Relaxed structures: Si

In pure Si, a fraction x of the Si atoms was replaced by Ge. Every composition used one cell of 8 atoms, and the atoms and the lattice relaxed.

Si3Ge5 (P-43m), relaxed in r2SCAN (GPAW):
{"group": "P-43m", "cell": {"a": 5.588}, "sites": [["Ge", "1a", 0, 0, 0], ["Ge", "4e", 0.2527, 0.2527, 0.7473], ["Si", "3c", 0, 0.5, 0.5]]}
